Relaxed structures: Ru4Pt3

In Ru4Pt3, every Pt atom was replaced by Co, Ni or Rh. Each began in the structure of Ru4Pt3, and the atoms and the lattice relaxed within its symmetry.

Ru4Pt3 (I4/mmm), relaxed in PBEsol (VASP):
{"group": "I4/mmm", "cell": {"a": 2.695, "c": 27.055}, "sites": [["Pt", "2a", 0, 0, 0], ["Pt", "4e", 0, 0, 0.2886], ["Ru", "4e", 0, 0, 0.1386], ["Ru", "4e", 0, 0, 0.4259]]}

Ru4Co3 (I4/mmm), spin-polarized, relaxed in PBEsol (VASP):
{"group": "I4/mmm", "cell": {"a": 2.603, "c": 24.891}, "sites": [["Co", "2a", 0, 0, 0], ["Co", "4e", 0, 0, 0.2816], ["Ru", "4e", 0, 0, 0.1469], ["Ru", "4e", 0, 0, 0.4289]]}

Ru4Ni3 (I4/mmm), relaxed in r2SCAN (VASP):
{"group": "I4/mmm", "cell": {"a": 2.633, "c": 24.956}, "sites": [["Ni", "2a", 0, 0, 0], ["Ni", "4e", 0, 0, 0.2825], ["Ru", "4e", 0, 0, 0.1463], ["Ru", "4e", 0, 0, 0.4274]]}

Ru4Rh3 (I4/mmm), relaxed in PBEsol (VASP):
{"group": "I4/mmm", "cell": {"a": 2.665, "c": 26.441}, "sites": [["Rh", "2a", 0, 0, 0], ["Rh", "4e", 0, 0, 0.2864], ["Ru", "4e", 0, 0, 0.1418], ["Ru", "4e", 0, 0, 0.4276]]}

Ru4Rh3 (I4/mmm), held on the lattice of Ru4Pt3, relaxed in r2SCAN (VASP):
{"group": "I4/mmm", "cell": {"a": 2.711, "c": 27.262}, "sites": [["Rh", "2a", 0, 0, 0], ["Rh", "4e", 0, 0, 0.2867], ["Ru", "4e", 0, 0, 0.1413], ["Ru", "4e", 0, 0, 0.4273]]}

Ru4Rh3 (I4/mmm), held on the lattice of Ru4Pt3, relaxed in PBEsol (VASP):
{"group": "I4/mmm", "cell": {"a": 2.695, "c": 27.055}, "sites": [["Rh", "2a", 0, 0, 0], ["Rh", "4e", 0, 0, 0.2866], ["Ru", "4e", 0, 0, 0.1415], ["Ru", "4e", 0, 0, 0.4274]]}
